Zr2WC2 (P4/mbm)

This crystal was built from Ti2WSi2 (P4/mbm) by replacing Ti by Zr, then replacing Si by C.

Structure relaxed by r2SCAN in our DFT code. Relaxed separately: the hybrid HSE06 (our DFT code), PBEsol (VASP) and LDA+SOC (our DFT code).

Computing times, on virtual CPUs of a shared AMD EPYC server
Method | k-points | One run
r2SCAN (our DFT code) | 5×5×9 | 28 s on 1 CPU
r2SCAN (VASP) | 5×5×9 | not given
PBEsol (VASP) | 5×5×9 | not given
LDA+SOC (our DFT code) | 5×5×9 | 47 s on 1 CPU
r2SCAN+SOC (our DFT code) | 5×5×9 | 63 s on 1 CPU
HSE06 (our DFT code) | 5×5×9 | 46 s on 4 CPUs
HSE12s (our DFT code) | 5×5×9 | 48 s on 4 CPUs
One run is the wall time to compute the 10-atom cell from scratch, at fixed geometry with those k-points, plus any analysis of its bands, orbitals and charges, which differs between methods.

The formation energy's elemental references include diamond-cubic C. HSE06 tends to make a metal's bands too wide and its moments too large, so a GGA is often nearer to measurement. The density of states is a broadened average over interpolated bands, and can be 20% or more from the value at the Fermi level itself.

The crystal is tetragonal (P4/mbm). Its primitive cell in POSCAR format:
Zr2WC2
1.0
6.2208 0 0
0 6.2208 0
0 0 3.3564
C Zr W
4 4 2
Direct
0.3428 0.8428 0.5
0.6572 0.1572 0.5
0.1572 0.3428 0.5
0.8428 0.6572 0.5
0.1632 0.6632 0
0.8368 0.3368 0
0.3368 0.1632 0
0.6632 0.8368 0
0 0 0.5
0.5 0.5 0.5

Property | Method and value
Formation energy (eV/atom) | r2SCAN gives −0.375, HSE06 gives −0.341, PBEsol gives −0.359, LDA+SOC gives −0.361
Volume per atom (Å³) | r2SCAN gives 12.99, HSE06 gives 12.81, PBEsol gives 12.68, LDA+SOC gives 12.43
Bulk modulus (GPa) | HSE06 gives 240
Density of states at E_F (states/eV per atom) | r2SCAN gives 0.23, HSE06 gives 0.19, PBEsol gives 0.24, LDA+SOC gives 0.24
Shear modulus (GPa) | HSE06 gives 143
Debye temperature from elasticity (K) | HSE06 gives 531
Highest phonon at Γ (cm⁻¹) | HSE06 gives 568

It has no band gap in r2SCAN, and the states at the Fermi level are mainly W d and Zr d. It has none in HSE06 or HSE12s either.

At 0 K, HSE06 finds no imaginary vibration at the zone centre.